Computed properties of TaNb3Se8 (Cmmm)

This crystal was modelled from TaNb3O8 (Cmmm; itself made from NbO2 by substitution) by replacing O by Se.

The DFT code relaxed the cell in PBEsol, with the DFT code's soft PAW datasets, plane waves to 420 eV, Gaussian smearing of 0.1 eV. A copy was also relaxed with the machine-learned potential MACE-MPA-0 and r2SCAN.

Computing times, on virtual CPUs of a shared Intel Xeon (Granite Rapids) server
Method | k-points | One run
PBEsol | 6×6×5 | 2.8 min on 1 CPU
r2SCAN | 6×6×5 | 3.7 min on 1 CPU
MACE-MPA-0 | n/a | under 1 s on 1 CPU
One run is the wall time to compute the 12-atom cell from scratch, at fixed geometry with those k-points, plus any analysis of its bands, orbitals and charges, which differs between methods.

A machine-learned potential finds that this structure, once disturbed, distorts and gains at least 21 meV per atom. The density of states is a broadened average over interpolated bands, and can be 20% or more from the value at the Fermi level itself.

data_TaNb3Se8
_symmetry_space_group_name_H-M 'Cmmm'
_symmetry_Int_Tables_number 65
_cell_length_a 8.928
_cell_length_b 8.939
_cell_length_c 6.824
_cell_angle_alpha 90
_cell_angle_beta 90
_cell_angle_gamma 90
loop_
_atom_site_label
_atom_site_fract_x
_atom_site_fract_y
_atom_site_fract_z
Se1 0.2909 0 0
Se2 0 0.2085 0.2506
Se3 0.2901 0 0.5
Nb1 0 0.5 0.2495
Nb2 0 0 0
Ta1 0 0 0.5

Formation energy (eV/atom): PBEsol gives −0.652, MACE-MPA-0 gives −0.631, r2SCAN gives −0.769
Volume per atom (Å³): PBEsol gives 22.69, MACE-MPA-0 gives 23.75, r2SCAN gives 23.45
Density of states within 0.4 eV of E_F (states/eV per atom): PBEsol gives 0.59, r2SCAN gives 0.58
Highest phonon at Γ (cm⁻¹): PBEsol gives 282, MACE-MPA-0 gives 226

It has no band gap in PBEsol, and the states at the Fermi level are mainly Nb d and Se p.

At 0 K, PBEsol finds no imaginary vibration at the zone centre, though MACE-MPA-0 finds a vibration that is very soft or unstable.